Relaxed structures: SrMg5Sn2O

In SrMg5Sn2O, every Sn atom was replaced by Ge or Pb. Each began in the structure of SrMg5Sn2O, and the atoms and the lattice relaxed within its symmetry.

SrMg5Sn2O (Cm), relaxed in rMS-RPBEl (VASP):
{"group": "Cm", "cell": {"a": 11.681, "b": 6.495, "c": 5.296, "beta": 92.89}, "sites": [["Mg", "2a", 0.3306, 0.5, 0.7444], ["Mg", "4b", 0.0658, 0.2442, 0.7571], ["Mg", "4b", 0.4308, 0.2673, 0.2391], ["O", "2a", 0.4863, 0.5, 0.9858], ["Sn", "2a", 0.1621, 0.5, 0.2449], ["Sn", "2a", 0.3448, 0, 0.7743], ["Sr", "2a", 0.1831, 0, 0.2581]]}

SrMg5Sn2O (Cm), relaxed in r2SCAN (VASP):
{"group": "Cm", "cell": {"a": 11.574, "b": 6.422, "c": 5.224, "beta": 92.96}, "sites": [["Mg", "2a", 0.331, 0.5, 0.7427], ["Mg", "4b", 0.0644, 0.2425, 0.7576], ["Mg", "4b", 0.4314, 0.269, 0.2387], ["O", "2a", 0.4861, 0.5, 0.9855], ["Sn", "2a", 0.1618, 0.5, 0.2459], ["Sn", "2a", 0.3459, 0, 0.7751], ["Sr", "2a", 0.1837, 0, 0.2581]]}

SrMg5Sn2O (Cm), relaxed in HSE06 (our DFT code):
{"group": "Cm", "cell": {"a": 11.638, "b": 6.461, "c": 5.245, "beta": 94.94}, "sites": [["Mg", "2a", 0.3323, 0.5, 0.731], ["Mg", "4b", 0.0631, 0.2401, 0.7598], ["Mg", "4b", 0.4328, 0.2715, 0.2338], ["O", "2a", 0.4852, 0.5, 0.9832], ["Sn", "2a", 0.1622, 0.5, 0.2372], ["Sn", "2a", 0.3439, 0, 0.7938], ["Sr", "2a", 0.1846, 0, 0.2676]]}

SrMg5Pb2O (Cm), relaxed in rMS-RPBEl (VASP):
{"group": "Cm", "cell": {"a": 11.849, "b": 6.574, "c": 5.361, "beta": 93.16}, "sites": [["Mg", "2a", 0.3323, 0.5, 0.7446], ["Mg", "4b", 0.064, 0.2406, 0.7562], ["Mg", "4b", 0.4317, 0.2707, 0.2392], ["O", "2a", 0.4864, 0.5, 0.9871], ["Pb", "2a", 0.1629, 0.5, 0.2429], ["Pb", "2a", 0.3436, 0, 0.7753], ["Sr", "2a", 0.1833, 0, 0.2591]]}

SrMg5Pb2O (Cm), relaxed in r2SCAN (VASP):
{"group": "Cm", "cell": {"a": 11.738, "b": 6.505, "c": 5.294, "beta": 94.16}, "sites": [["Mg", "2a", 0.333, 0.5, 0.7349], ["Mg", "4b", 0.062, 0.2376, 0.759], ["Mg", "4b", 0.4332, 0.2737, 0.2367], ["O", "2a", 0.4855, 0.5, 0.9852], ["Pb", "2a", 0.1621, 0.5, 0.2361], ["Pb", "2a", 0.344, 0, 0.7865], ["Sr", "2a", 0.1851, 0, 0.2659]]}

SrMg5Pb2O (Cm), relaxed in HSE06 (our DFT code):
{"group": "Cm", "cell": {"a": 11.784, "b": 6.531, "c": 5.314, "beta": 95.08}, "sites": [["Mg", "2a", 0.3342, 0.5, 0.7309], ["Mg", "4b", 0.0618, 0.237, 0.7597], ["Mg", "4b", 0.4337, 0.2741, 0.2342], ["O", "2a", 0.4853, 0.5, 0.9847], ["Pb", "2a", 0.1624, 0.5, 0.2332], ["Pb", "2a", 0.3424, 0, 0.794], ["Sr", "2a", 0.1847, 0, 0.2693]]}

SrMg5Ge2O (Cm), held on the lattice of SrMg5Sn2O, relaxed in PBEsol (our DFT code):
{"group": "Cm", "cell": {"a": 11.461, "b": 6.408, "c": 5.206, "beta": 92.15}, "sites": [["Ge", "2a", 0.1591, 0.5, 0.2367], ["Ge", "2a", 0.3481, 0, 0.7848], ["Mg", "2a", 0.3241, 0.5, 0.7472], ["Mg", "4b", 0.0625, 0.252, 0.7583], ["Mg", "4b", 0.4337, 0.2626, 0.235], ["O", "2a", 0.4882, 0.5, 0.9845], ["Sr", "2a", 0.1882, 0, 0.2603]]}

SrMg5Ge2O (Cm), held on the lattice of SrMg5Sn2O, relaxed in r2SCAN (VASP):
{"group": "Cm", "cell": {"a": 11.573, "b": 6.423, "c": 5.224, "beta": 93.01}, "sites": [["Ge", "2a", 0.1565, 0.5, 0.2128], ["Ge", "2a", 0.3511, 0, 0.7992], ["Mg", "2a", 0.3231, 0.5, 0.7475], ["Mg", "4b", 0.0574, 0.248, 0.7627], ["Mg", "4b", 0.4381, 0.2655, 0.2317], ["O", "2a", 0.4858, 0.5, 0.9831], ["Sr", "2a", 0.1925, 0, 0.2687]]}

SrMg5Ge2O (Cm), held on the lattice of SrMg5Sn2O, relaxed in HSE06 (our DFT code):
{"group": "Cm", "cell": {"a": 11.634, "b": 6.461, "c": 5.246, "beta": 94.89}, "sites": [["Ge", "2a", 0.158, 0.5, 0.2181], ["Ge", "2a", 0.3488, 0, 0.8129], ["Mg", "2a", 0.3244, 0.5, 0.7312], ["Mg", "4b", 0.0571, 0.2475, 0.7653], ["Mg", "4b", 0.4381, 0.2668, 0.2244], ["O", "2a", 0.485, 0.5, 0.9797], ["Sr", "2a", 0.1932, 0, 0.2786]]}
